Relaxed structures: PbCuOS

In PbCuOS, every Pb atom was replaced by Mg, Zn or Sr. Each began in the structure of PbCuOS, and the atoms and the lattice relaxed within its symmetry.

PbCuOS (Pmmm), unstable to distortion according to a learned potential, relaxed in PBE (VASP):
{"group": "Pmmm", "cell": {"a": 3.908, "b": 4.165, "c": 4.501}, "sites": [["Cu", "1a", 0, 0, 0], ["O", "1e", 0, 0.5, 0], ["Pb", "1h", 0.5, 0.5, 0.5], ["S", "1c", 0, 0, 0.5]]}
